Relaxed structures: KAg3Te2

Films of KAg3Te2 were cut with (100) or (110) faces. Each has the bulk's composition, and bare surfaces. The in-plane lattice was held at the bulk's, and all atoms relaxed.

KAg3Te2 (C2/m), relaxed in r2SCAN (VASP):
{"group": "C2/m", "cell": {"a": 17.472, "b": 4.578, "c": 9.185, "beta": 113.86}, "sites": [["Ag", "4i", 0.0638, 0, 0.4135], ["Ag", "4i", 0.0879, 0.5, 0.6272], ["Ag", "4i", 0.1919, 0.5, 0.4566], ["K", "4i", 0.1332, 0, 0.0491], ["Te", "4i", 0.0184, 0.5, 0.2194], ["Te", "4i", 0.2055, 0, 0.7102]]}

KAg3Te2 (C2/m), relaxed in PBEsol (VASP):
{"group": "C2/m", "cell": {"a": 17.125, "b": 4.494, "c": 9.062, "beta": 113.87}, "sites": [["Ag", "4i", 0.0573, 0, 0.4086], ["Ag", "4i", 0.0858, 0.5, 0.6282], ["Ag", "4i", 0.1903, 0.5, 0.4567], ["K", "4i", 0.1362, 0, 0.0529], ["Te", "4i", 0.0185, 0.5, 0.2112], ["Te", "4i", 0.2029, 0, 0.7043]]}

The (100) surface of KAg3Te2 (C2/m), 15.7 Å film, relaxed in r2SCAN (VASP):
24
Lattice="4.5773 0 0 0 9.1853 0 0 0 27.1858" pbc="T T F"
Te 2.289 0.314 6.307
Ag 0 2.076 6.696
K 2.289 6.152 7.655
Ag 0 9.064 8.214
Ag 2.289 1.982 8.597
Te 0 3.694 9.022
Te 0 7.254 10.186
Ag 2.289 8.87 10.589
Ag 0 1.531 10.761
K 2.289 4.962 11.726
Ag 0 8.649 12.725
Te 2.289 1.52 12.783
Te 0 6.316 14.402
Ag 2.289 8.373 14.461
K 0 2.874 15.46
Ag 2.289 6.306 16.425
Ag 0 8.152 16.597
Te 2.289 0.582 17
Te 2.289 4.142 18.164
Ag 0 5.854 18.589
Ag 2.289 7.958 18.972
K 0 1.685 19.531
Ag 2.289 5.76 20.489
Te 0 7.522 20.879

The (100) surface of KAg3Te2 (C2/m), 15.7 Å film, relaxed in PBEsol (VASP):
24
Lattice="4.4938 0 0 0 9.0618 0 0 0 27.1858" pbc="T T F"
Te 2.247 0.339 6.464
Ag 0 2.07 6.861
K 2.247 6.059 7.699
Ag 0 8.941 8.353
Ag 2.247 1.96 8.769
Te 0 3.678 9.131
Te 0 7.075 10.238
Ag 2.247 8.704 10.585
Ag 0 1.505 10.818
K 2.247 4.886 11.801
Ag 0 8.492 12.708
Te 2.247 1.472 12.762
Te 0 6.259 14.424
Ag 2.247 8.3 14.478
K 0 2.845 15.385
Ag 2.247 6.226 16.368
Ag 0 8.088 16.601
Te 2.247 0.656 16.947
Te 2.247 4.053 18.055
Ag 0 5.771 18.417
Ag 2.247 7.851 18.833
K 0 1.671 19.487
Ag 2.247 5.661 20.324
Te 0 7.392 20.722

The (110) surface of KAg3Te2 (C2/m), 8.6 Å film, relaxed in r2SCAN (VASP):
24
Lattice="9.1853 -0.0121 0 -3.5224 8.3131 0 0 0 21.1442" pbc="T T F"
K -0.555 1.792 6.829
Ag 3.718 1.11 7.012
Te 5.392 3.118 7.152
Te -1.52 7.652 7.944
Ag 1.025 6.56 8.173
Te 3.729 7.234 8.231
Ag 3.224 4.399 8.282
Ag 5.513 0.919 9.184
Te 0.704 3.812 9.422
Ag 2.738 1.848 9.59
K 6.249 4.989 9.963
Ag -0.433 7.496 10.499
Ag 2.577 6.59 10.646
K 8.602 0.771 11.181
Ag 2.928 3.925 11.554
Te 4.962 1.96 11.722
Ag 0.154 4.854 11.96
Ag 2.442 1.374 12.862
Te -1.585 6.852 12.913
Ag 1.119 7.526 12.971
Te 3.664 6.433 13.2
Te 0.274 2.655 13.992
Ag 1.949 4.662 14.132
K 6.221 3.981 14.315

The (110) surface of KAg3Te2 (C2/m), 8.6 Å film, relaxed in PBEsol (VASP):
24
Lattice="9.0618 -0.0002 0 -3.4645 8.146 0 0 0 21.1442" pbc="T T F"
K -0.535 1.806 6.867
Ag 3.659 1.016 7.044
Te 5.298 3.028 7.236
Te -1.557 7.497 8.042
Ag 0.99 6.426 8.178
Te 3.694 7.109 8.21
Ag 3.196 4.358 8.351
Ag 5.412 0.872 9.211
Te 0.699 3.789 9.429
Ag 2.686 1.828 9.578
K 6.15 4.883 10.04
Ag -0.383 7.371 10.54
Ag 2.516 6.442 10.605
K 8.509 0.784 11.104
Ag 2.912 3.839 11.566
Te 4.898 1.878 11.716
Ag 0.186 4.796 11.934
Ag 2.402 1.309 12.794
Te -1.561 6.704 12.934
Ag 1.143 7.387 12.966
Te 3.689 6.316 13.103
Te 0.3 2.639 13.909
Ag 1.939 4.651 14.1
K 6.132 3.861 14.277
